Computed properties of W6AgSe8 (R-3)

This crystal was built from Mo6AgSe8 (R-3) by replacing Mo by W.

The geometry is from r2SCAN (our DFT code, 500 eV cutoff) under symmetry constraints. Single-point runs followed with the hybrid HSE03+SOC (our DFT code). Values from the hybrid HSE06 (our DFT code) and PBEsol (our DFT code) follow a separate relaxation.

Computing times, on virtual CPUs of a shared AMD EPYC server
Method | k-points | One run
r2SCAN (our DFT code) | 5×5×5 | 1.7 min on 1 CPU
r2SCAN (VASP) | 5×5×5 | not given
PBEsol (our DFT code) | 5×5×5 | 62 s on 1 CPU
OFR2 (VASP) | 5×5×5 | not given
LAK (VASP) | 5×5×5 | not given
HSE03+SOC (our DFT code) | 5×5×5 | 7.6 min on 16 CPUs
HSE06 (our DFT code) | 5×5×5 | 68 s on 12 CPUs
One run is the wall time to compute the 15-atom cell from scratch, at fixed geometry with those k-points, plus any analysis of its bands, orbitals and charges, which differs between methods.

HSE06 tends to make a metal's bands too wide and its moments too large, so a GGA is often nearer to measurement. HSE03+SOC tends to make a metal's bands too wide and its moments too large, so a GGA is often nearer to measurement. HSE03 is the screened hybrid HSE with about the range that was first printed for it, which is shorter than HSE06's. The density of states is a broadened average over interpolated bands, and can be 20% or more from the value at the Fermi level itself.

Property | r2SCAN | HSE06 | PBEsol | HSE03+SOC
Formation energy (eV/atom) | −0.341 | −0.325 | −0.297 | n/a
Volume per atom (Å³) | 21.12 | 21.05 | 19.82 | n/a
Density of states within 0.4 eV of E_F (states/eV per atom) | 0.52 | 0.36 | 0.56 | 0.42

It has no band gap in r2SCAN, and the states at the Fermi level are mainly W d and Se p. It has none in HSE03+SOC or HSE06 either.

At 0 K, the machine-learned potential PET-OMat-S finds no imaginary vibration at the zone centre.

The crystal is trigonal (R-3). Its primitive cell in extended XYZ format, in Å:
15
Lattice="4.9152 2.8378 3.7858 -4.9152 2.8378 3.7858 0 -5.6755 3.7858" pbc="T T T"
Se 0 0 2.549
Se 0 0 8.809
Se -1.769 -2.449 6.675
Se 1.769 2.449 4.682
Se 3.005 -0.308 6.675
Se -3.005 0.308 4.682
Se -1.236 2.757 6.675
Se 1.236 -2.757 4.682
W -0.655 1.401 4.569
W 0.655 -1.401 6.789
W -0.886 -1.268 4.569
W 0.886 1.268 6.789
W 1.541 -0.133 4.569
W -1.541 0.133 6.789
Ag 0 0 0